Relaxed structures: Si4C3Ge

Biaxial strain was applied to Si4C3Ge in the (001) plane. Positive strain is tensile. Indices refer to the conventional cell of the ordered crystal (Pm). The atoms and the rest of the lattice relaxed, so that the only stress is the imposed one.

Si4C3Ge (Pm), -2% biaxial strain in the (001) plane, relaxed in PBEsol:
{"group": "Pm", "cell": {"a": 5.3, "b": 3.123, "c": 5.882, "beta": 90.38}, "sites": [["C", "1a", 0.1232, 0, 0.646], ["C", "1a", 0.6229, 0, 0.3321], ["C", "1b", 0.1195, 0.5, 0.1804], ["Ge", "1b", 0.6353, 0.5, 0.8519], ["Si", "1a", 0.4712, 0, 0.6131], ["Si", "1a", 0.9874, 0, 0.3356], ["Si", "1b", 0.0632, 0.5, 0.833], ["Si", "1b", 0.4771, 0.5, 0.2079]]}

Si4C3Ge (Pm), -1% biaxial strain in the (001) plane, relaxed in PBEsol:
{"group": "Pm", "cell": {"a": 5.354, "b": 3.155, "c": 5.834, "beta": 90.34}, "sites": [["C", "1a", 0.1244, 0, 0.648], ["C", "1a", 0.6226, 0, 0.3316], ["C", "1b", 0.1204, 0.5, 0.1803], ["Ge", "1b", 0.636, 0.5, 0.8491], ["Si", "1a", 0.4713, 0, 0.6157], ["Si", "1a", 0.9869, 0, 0.3353], ["Si", "1b", 0.0606, 0.5, 0.8328], ["Si", "1b", 0.4778, 0.5, 0.2072]]}

Si4C3Ge (Pm), +1% biaxial strain in the (001) plane, relaxed in PBEsol:
{"group": "Pm", "cell": {"a": 5.462, "b": 3.219, "c": 5.748, "beta": 90.3}, "sites": [["C", "1a", 0.1267, 0, 0.6513], ["C", "1a", 0.6218, 0, 0.3308], ["C", "1b", 0.1216, 0.5, 0.1798], ["Ge", "1b", 0.6372, 0.5, 0.8444], ["Si", "1a", 0.4711, 0, 0.6202], ["Si", "1a", 0.9861, 0, 0.3348], ["Si", "1b", 0.0564, 0.5, 0.8322], ["Si", "1b", 0.4791, 0.5, 0.2065]]}

Si4C3Ge (Pm), +2% biaxial strain in the (001) plane, relaxed in PBEsol:
{"group": "Pm", "cell": {"a": 5.516, "b": 3.25, "c": 5.718, "beta": 90.29}, "sites": [["C", "1a", 0.1277, 0, 0.6526], ["C", "1a", 0.6212, 0, 0.3303], ["C", "1b", 0.122, 0.5, 0.1799], ["Ge", "1b", 0.6377, 0.5, 0.8423], ["Si", "1a", 0.4707, 0, 0.6217], ["Si", "1a", 0.9861, 0, 0.3349], ["Si", "1b", 0.0551, 0.5, 0.8323], ["Si", "1b", 0.4795, 0.5, 0.206]]}

Si4C3Ge (Pm), +2% biaxial strain in the (001) plane, other dimensions held, relaxed in PBEsol:
{"group": "Pm", "cell": {"a": 5.516, "b": 3.25, "c": 5.786, "beta": 90.3}, "sites": [["C", "1a", 0.1277, 0, 0.6516], ["C", "1a", 0.6209, 0, 0.3315], ["C", "1b", 0.1221, 0.5, 0.1798], ["Ge", "1b", 0.6365, 0.5, 0.8434], ["Si", "1a", 0.4714, 0, 0.6211], ["Si", "1a", 0.9868, 0, 0.335], ["Si", "1b", 0.0549, 0.5, 0.8316], ["Si", "1b", 0.4798, 0.5, 0.206]]}
